MoW3Ge4Si4 (I4mm)

MoW3Ge4Si4 was modelled from WGeSi (I4mm; itself made from WSi2 by substitution) by replacing 25% of the W by Mo in an ordered pattern.

How was it computed?
PBEsol: plane-wave DFT, gave the structure
r2SCAN+SOC: meta-GGA DFT, at the PBEsol geometry
PET-OMat-S: machine-learned potential, relaxed for itself

Computing times, on virtual CPUs of a shared Intel Xeon (Granite Rapids) server
Method | k-points | One run
PBEsol | 6×6×6 | 86 s on 1 CPU
r2SCAN+SOC | 6×6×6 | 5.8 min on 2 CPUs
PET-OMat-S | n/a | under 1 s on 1 CPU
One run is the wall time to compute the 12-atom cell from scratch, at fixed geometry with those k-points, plus any analysis of its bands, orbitals and charges, which differs between methods.

The density of states is a broadened average over interpolated bands, and can be 20% or more from the value at the Fermi level itself.

Where are the atoms?
The crystal is tetragonal (I4mm). Its primitive cell in POSCAR format:
MoW3Ge4Si4
1.0
3.253 -3.253 0
3.253 3.253 0
0 3.253 7.9985
Si Ge Mo W
4 4 1 3
Direct
0.3308 0.6692 0.6616
0.5808 0.9192 0.1617
0.8313 0.1687 0.6625
0.0808 0.4192 0.1617
0.1669 0.8331 0.3338
0.4176 0.0824 0.8353
0.6676 0.3324 0.3352
0.9176 0.5824 0.8353
0.0016 0.9984 0.0032
0.2516 0.2484 0.5033
0.5016 0.4984 0.0033
0.7516 0.7484 0.5033

What does the calculation predict?
Property | PBEsol | r2SCAN+SOC | PET-OMat-S
Formation energy (eV/atom) | −0.263 | n/a | −0.140
Volume per atom (Å³) | 14.11 | n/a | 14.51
Bulk modulus (GPa) | n/a | n/a | 184
Density of states within 0.4 eV of E_F (states/eV per atom) | 0.19 | 0.15 | n/a

It has no band gap in PBEsol.

What is known of its stability?
At 0 K, PET-OMat-S finds no imaginary vibration in a supercell of 48 atoms.